Trigonal LaBi2RuO6 from first principles

LaBi2RuO6 was modelled from LaBi2FeO6 (R3; itself made from BiFeO3 by substitution) by replacing Fe by Ru.

The geometry is from PBE (VASP, 520 eV cutoff) under symmetry constraints. Single-point runs followed with SCAN (VASP). Values from the machine-learned potential PET-OMat-S follow a separate relaxation.

Computing times, on virtual CPUs of a shared server
Method | k-points | One run
PBE (VASP) | 6×6×6 | 2.7 min on 16 CPUs
SCAN (VASP) | 6×6×6 | 10 min on 16 CPUs
PET-OMat-S | n/a | under 1 s on 1 CPU
One run is the wall time to compute the 10-atom cell from scratch, at fixed geometry with those k-points, plus any analysis of its bands, orbitals and charges, which differs between methods.

The density of states is a broadened average over interpolated bands, and can be 20% or more from the value at the Fermi level itself. PBE often misses the gap of magnetic compounds like this one. The spins were started parallel, and another order may lie lower.

Property | PBE | PET-OMat-S | SCAN
Formation energy (eV/atom) | −1.539 | n/a | n/a
Spin moment per atom (μB) | 0.10 | n/a | 0.10
Volume per atom (Å³) | 15.48 | 15.38 | n/a
Density of states at E_F (states/eV per atom) | 0.51 | n/a | 0.37

It has no band gap in PBE, and the states at the Fermi level are mainly Ru d.

At 0 K, PET-OMat-S finds almost no stiffness against one strain.

The crystal is trigonal, R3 (No. 146, hexagonal axes), with a = 5.945 Å, c = 15.175 Å. Its sites are O 9b (0.3438, 0.2796, 0.2215), 9b (0.0587, 0.4198, 0.0429); Ru 3a (0, 0, 0.2910); La 3a (0, 0, 0.7716); Bi 3a (0, 0, 0.5007), 3a (0, 0, 0.9896).